Relaxed structures: CdGa2O4

In CdGa2O4, every Ga atom was replaced by Al or Sc. Each began in the structure of CdGa2O4, and the atoms and the lattice relaxed within its symmetry.

CdAl2O4 (R3m), held on the lattice of CdGa2O4, relaxed in PBEsol (VASP):
{"group": "R3m", "cell": {"a": 5.958, "c": 16.305}, "sites": [["Al", "3a", 0, 0, 0.0387], ["Al", "9b", 0.0088, 0.5044, 0.0052], ["Cd", "3a", 0, 0, 0.5083], ["Cd", "3a", 0, 0, 0.8598], ["O", "3a", 0, 0, 0.2863], ["O", "3a", 0, 0, 0.7308], ["O", "9b", 0.0079, 0.5039, 0.2814], ["O", "9b", 0.1704, 0.3408, 0.0721]]}
